Relaxed structures: GeSi2O6

A uniaxial stress strained GeSi2O6 along [100]. Positive strain is tensile. Indices refer to the conventional cell of the ordered crystal (C2). On the hexagonal axes of the simpler crystal in which Si and Ge aren't told apart, [100] is of the type <10-10>. The atoms and the rest of the lattice relaxed, so that the only stress is the imposed one.

GeSi2O6 (C2), -2.4% uniaxial strain along [100], relaxed in PBE (VASP):
{"group": "C2", "cell": {"a": 8.599, "b": 5.02, "c": 5.603, "beta": 90.86}, "sites": [["Ge", "2a", 0, 0.4722, 0], ["O", "4c", 0.0614, 0.6723, 0.7625], ["O", "4c", 0.1471, 0.2644, 0.1127], ["O", "4c", 0.2108, 0.0613, 0.545], ["Si", "4c", 0.23, 0.7659, 0.6613]]}

GeSi2O6 (C2), -1.2% uniaxial strain along [100], relaxed in PBE (VASP):
{"group": "C2", "cell": {"a": 8.704, "b": 5.012, "c": 5.589, "beta": 90.78}, "sites": [["Ge", "2a", 0, 0.4715, 0], ["O", "4c", 0.0648, 0.6727, 0.7651], ["O", "4c", 0.145, 0.2637, 0.1148], ["O", "4c", 0.2119, 0.0621, 0.5467], ["Si", "4c", 0.2312, 0.7658, 0.6622]]}

GeSi2O6 (C2), +1.2% uniaxial strain along [100], relaxed in PBE (VASP):
{"group": "C2", "cell": {"a": 8.916, "b": 4.997, "c": 5.561, "beta": 90.55}, "sites": [["Ge", "2a", 0, 0.47, 0], ["O", "4c", 0.0719, 0.6734, 0.7712], ["O", "4c", 0.14, 0.2618, 0.1203], ["O", "4c", 0.2143, 0.0642, 0.551], ["Si", "4c", 0.2338, 0.7657, 0.6639]]}

GeSi2O6 (C2), +2.4% uniaxial strain along [100], relaxed in PBE (VASP):
{"group": "C2", "cell": {"a": 9.022, "b": 4.987, "c": 5.545, "beta": 90.38}, "sites": [["Ge", "2a", 0, 0.469, 0], ["O", "4c", 0.0758, 0.6736, 0.775], ["O", "4c", 0.1372, 0.2603, 0.1238], ["O", "4c", 0.2156, 0.0659, 0.5538], ["Si", "4c", 0.2353, 0.7658, 0.6648]]}

GeSi2O6 (C2), +2.4% uniaxial strain along [100], other dimensions held, relaxed in PBE (VASP):
{"group": "C2", "cell": {"a": 9.022, "b": 5.005, "c": 5.575, "beta": 90.7}, "sites": [["Ge", "2a", 0, 0.4721, 0], ["O", "4c", 0.076, 0.675, 0.7759], ["O", "4c", 0.1371, 0.2636, 0.1239], ["O", "4c", 0.2155, 0.0609, 0.5489], ["Si", "4c", 0.2353, 0.7644, 0.6647]]}
